Relaxed structures: RuAs

The crystal structure of RuAs was changed from Pnma to wurtzite or NiAs type. The composition was held, and the atoms and the lattice relaxed within each structure's symmetry.

RuAs (P63mc), unstable to distortion according to a learned potential, relaxed in r2SCAN (VASP):
{"group": "P6_3mc", "cell": {"a": 3.817, "c": 6.388}, "sites": [["As", "2b", "1/3", "2/3", 0.3738], ["Ru", "2b", "1/3", "2/3", 0.0022]]}

RuAs (P63mc), unstable to distortion according to a learned potential, relaxed in PBEsol (Quantum ESPRESSO):
{"group": "P6_3mc", "cell": {"a": 3.774, "c": 6.461}, "sites": [["As", "2b", "1/3", "2/3", 0.3713], ["Ru", "2b", "1/3", "2/3", 0.0047]]}

RuAs (P63/mmc), unstable to distortion according to a learned potential, relaxed in r2SCAN (VASP):
{"group": "P6_3/mmc", "cell": {"a": 3.629, "c": 5.566}, "sites": [["As", "2c", "1/3", "2/3", 0.25], ["Ru", "2a", 0, 0, 0]]}

RuAs (P63/mmc), unstable to distortion according to a learned potential, relaxed in PBEsol (Quantum ESPRESSO):
{"group": "P6_3/mmc", "cell": {"a": 3.613, "c": 5.536}, "sites": [["As", "2c", "1/3", "2/3", 0.25], ["Ru", "2a", 0, 0, 0]]}
